Crystal record: TiMn2S6 (C2/m)

The starting structure is a calculated one from the Alexandria database (agm005755530).

r2SCAN+rVV10: meta-GGA DFT (our DFT code), gave the structure
HSE06: hybrid DFT (our DFT code), at the r2SCAN+rVV10 geometry
rVV10: plane-wave DFT (our DFT code), relaxed for itself

Computing times, on virtual CPUs of a shared AMD EPYC server
Method | k-points | One run
r2SCAN+rVV10 (our DFT code) | 9×4×9 | 87 s on 2 CPUs
r2SCAN+rVV10 (VASP) | 9×4×9 | not given
rVV10 (our DFT code) | 9×4×9 | 1.7 min on 1 CPU
r2SCAN (our DFT code) | 9×4×9 | 1.7 min on 1 CPU
TM (VASP) | 9×4×9 | not given
HSE06 (our DFT code) | 5×3×5 | 62 s on 4 CPUs
PBEsol+DMFT (w2dynamics) | 10×6×10 | not given
One run is the wall time to compute the 9-atom cell from scratch, at fixed geometry with those k-points, plus any analysis of its bands, orbitals and charges, which differs between methods. DMFT's k-points and times are for primitive cells, which can have fewer atoms, and one run covers its bands and all the iterations of its loop.

The formation energy's elemental references include antiferromagnetic fcc Mn and the S8 molecule. Bulk TiMn2S6 was computed with parallel spins. At its relaxed geometry under rVV10, the lower of two antiparallel starts ends within 15 meV per magnetic atom, so the true order is left open. A review of the runs doubts the band gap from HSE06 (our DFT code), as the k-points may have missed a band edge, or a crossing of bands.

Property | Method and value
Band gap (eV) | r2SCAN+rVV10 gives 0.15, HSE06 gives 0.62, rVV10 gives 0.00
Formation energy (eV/atom) | r2SCAN+rVV10 gives −1.113, rVV10 gives −0.935
Spin moment per atom (μB) | r2SCAN+rVV10 gives 0.67, HSE06 gives 0.67, rVV10 gives 0.65
Volume per atom (Å³) | r2SCAN+rVV10 gives 18.98, rVV10 gives 19.04

The r2SCAN+rVV10 gap is so narrow that the bands may be crossed or inverted. Dynamical mean-field theory (PBEsol+DMFT in w2dynamics; U = 6 eV and J = 0.76 eV on Mn d; U = 3.7 eV and J = 0.57 eV on Ti d; a static U of 3 eV on S p) describes the paramagnet at 600 K. Such results depend on U and J, and a gap is typically 0.6 eV off. The paramagnet is an insulator, whose states are 9% Ti and Mn d just below the gap and 72% just above. It has a gap of about 0.5 eV and unscreened d moments of up to 3.1 μB.

At 0 K, rVV10 finds it unstable, with imaginary vibration at the zone centre (down to 83i cm⁻¹).

The crystal is monoclinic (C2/m). Its primitive cell in POSCAR format:
TiMn2S6
1.0
0 3.373 0
-2.4278 0 6.6414
7.4686 -1.6865 0.4301
S Ti Mn
6 1 2
Direct
0.1689 0.103 0.3378
0.8311 0.897 0.6622
0.1713 0.5639 0.3427
0.8287 0.4361 0.6573
0.4977 0.7547 0.9954
0.5023 0.2453 0.0046
0 0 0
0.334 0.6682 0.668
0.666 0.3318 0.332